Tetragonal NiTa2O6 from first principles

NiTa2O6 was modelled from NiTa2O6 (P42/mnm) by rearranging the Ni and Ta atoms into a pattern of space group P-421m.

Method
Structure relaxed by r2SCAN in the program VASP. Also run on that structure: the hybrid HSE06 (VASP). Relaxed separately: PBEsol (VASP).

Computing times, on virtual CPUs of a shared AMD EPYC server
Method | k-points | One run
r2SCAN (VASP) | 5×5×3 | not given
PBEsol (VASP) | 5×5×3 | not given
mBJ (VASP) | 5×5×3 | not given
rMGGAC (VASP) | 5×5×3 | not given
PBE0 (VASP) | 3×3×2 | not given
HSE06 (VASP) | 3×3×2 | not given
PBEsol+DMFT (w2dynamics) | 8×8×4 | 17 min on 8 CPUs
One run is the wall time to compute the 18-atom cell from scratch, at fixed geometry with those k-points, plus any analysis of its bands, orbitals and charges, which differs between methods. DMFT's k-points and times are for primitive cells, which can have fewer atoms, and one run covers its bands and all the iterations of its loop.

Optical values are for the mean permittivity over polarisations, from direct transitions, broadened by 0.1 eV or more, and lack excitons, local fields and phonons. They have a k-mesh of their own (8×8×4), which can leave them a few per cent off. For HSE06 they come from the transitions of r2SCAN, all moved by the difference between the direct gaps, which can jump by a few tenths of an eV where that gap changes its k-point or its bands. The onset of absorption is not the band gap. In tests on known crystals, it was typically 23% too low in PBEsol and 8% too low in r2SCAN, but 9% too high with the hybrid HSE06. Where d or f shells are partly filled, semilocal DFT can put their empty levels several eV too low, or make an insulator a metal, and the spectrum is then far off. In tests on transparent crystals, the index at 589 nm was typically 11% too high in PBEsol and 6% too high in r2SCAN, and 3 or 4% off with the hybrid HSE06. Bulk NiTa2O6 (P-421m order) was computed with parallel spins. At its relaxed geometry under PBEsol, one antiparallel start ends within 15 meV per magnetic atom, so the true order is left open.

Properties
Property | r2SCAN | HSE06 | PBEsol
Band gap (eV) | 2.71 | 4.32 | 1.12
Formation energy (eV/atom) | −2.704 | n/a | −2.419
Spin moment per atom (μB) | 0.22 | 0.22 | 0.22
Volume per atom (Å³) | 11.38 | n/a | 11.22
Onset of strong absorption (10 per μm), in eV | 3.50 | 4.83 | 2.30
Reflectance at 589 nm (%) | 17.5 | 13.9 | 23.0

In r2SCAN the valence edge is mainly Ni d. Dynamical mean-field theory (PBEsol+DMFT in w2dynamics; U = 8.9 eV and J = 0.93 eV on Ni d; a static U of 8 eV on O p) describes the paramagnet at 600 K. Such results depend on U and J, and a gap is typically 0.6 eV off. The paramagnet is an insulator, whose states are 61% Ni d just below the gap and 2% just above. It has a gap of about 2.9 eV and unscreened d moments of up to 1.9 μB.

Experiment
A sample of this composition has been made, with a cell that fits P42/mnm (quoted by Law et al., 2014).

Stability
In r2SCAN another ordering, of space group P42/mnm, lies 17 meV/atom lower.

Structure
data_NiTa2O6
_symmetry_space_group_name_H-M 'P-421m'
_symmetry_Int_Tables_number 113
_cell_length_a 4.716
_cell_length_b 4.716
_cell_length_c 9.209
_cell_angle_alpha 90
_cell_angle_beta 90
_cell_angle_gamma 90
loop_
_atom_site_label
_atom_site_fract_x
_atom_site_fract_y
_atom_site_fract_z
O1 0.296 0.204 0.4085
O2 0.3024 0.1976 0.08
O3 0.2037 0.7037 0.2364
Ni1 0 0.5 0.4182
Ta1 0 0.5 0.0892
Ta2 0.5 0 0.2737